Relaxed structures: LaCoO2S

In LaCoO2S, every S atom was replaced by Se or Te. Each began in the structure of LaCoO2S, and the atoms and the lattice relaxed within its symmetry.

LaCoO2S (Pmm2), spin-polarized, unstable to distortion according to a learned potential, relaxed in PBE (VASP):
{"group": "Pmm2", "cell": {"a": 3.443, "b": 3.7, "c": 5.954}, "sites": [["Co", "1d", 0.5, 0.5, 0.2637], ["La", "1a", 0, 0, 0.9054], ["O", "1c", 0.5, 0, 0.1962], ["O", "1d", 0.5, 0.5, 0.918], ["S", "1b", 0, 0.5, 0.4882]]}

LaCoO2Se (Pmm2), held on the lattice of LaCoO2S, relaxed in PBE (VASP):
{"group": "Pmm2", "cell": {"a": 3.443, "b": 3.7, "c": 5.954}, "sites": [["Co", "1d", 0.5, 0.5, 0.2495], ["La", "1a", 0, 0, 0.9146], ["O", "1c", 0.5, 0, 0.1921], ["O", "1d", 0.5, 0.5, 0.9168], ["Se", "1b", 0, 0.5, 0.4985]]}
